Relaxed structures: LaIrSi3

Films of LaIrSi3 with (100) faces were cut to different thicknesses. Each has the bulk's composition, and bare surfaces. The in-plane lattice was held at the bulk's, and all atoms relaxed.

The (100) surface of LaIrSi3 (I4mm), 4.3 Å film, relaxed in PBEsol (VASP):
10
Lattice="4.2563 0 0 0 9.8174 0 0 0 15.1278" pbc="T T F"
Si 0 7.261 6.381
Si 0 2.323 6.463
Si 2.128 0.934 6.614
La 2.128 4.804 6.565
Ir 2.128 8.343 6.566
Si 0 5.843 8.514
Ir 0 3.435 8.562
La 0 9.712 8.563
Si 2.128 2.352 8.747
Si 2.128 7.232 8.665

The (100) surface of LaIrSi3 (I4mm), 6.4 Å film, relaxed in PBEsol (VASP):
15
Lattice="4.2563 0 0 0 9.8174 0 0 0 17.2556" pbc="T T F"
Si 0 2.336 6.441
Si 2.128 0.909 6.482
Si 0 7.298 6.52
La 2.128 4.86 6.6
Ir 2.128 8.331 6.619
La 0 0.006 8.628
Si 2.128 2.291 8.628
Ir 0 3.377 8.628
Si 0 5.752 8.628
Si 2.128 7.193 8.628
Ir 2.128 8.331 10.636
La 2.128 4.86 10.656
Si 0 7.298 10.735
Si 2.128 0.909 10.773
Si 0 2.336 10.815

The (100) surface of LaIrSi3 (I4mm), 8.5 Å film, relaxed in PBEsol (VASP):
20
Lattice="4.2563 0 0 0 9.8174 0 0 0 19.3834" pbc="T T F"
Si 2.128 0.918 6.485
Si 0 2.309 6.472
Si 0 7.284 6.48
La 2.128 4.887 6.62
Ir 2.128 8.347 6.609
Si 2.128 2.308 8.605
Ir 0 3.385 8.645
Si 0 5.759 8.619
Si 2.128 7.236 8.628
La 0 9.805 8.624
Ir 2.128 8.294 10.739
Si 2.128 0.85 10.765
Si 0 2.327 10.756
La 2.128 4.896 10.76
Si 0 7.217 10.778
Ir 0 3.439 12.774
La 0 9.796 12.763
Si 2.128 2.375 12.904
Si 0 5.826 12.899
Si 2.128 7.218 12.911
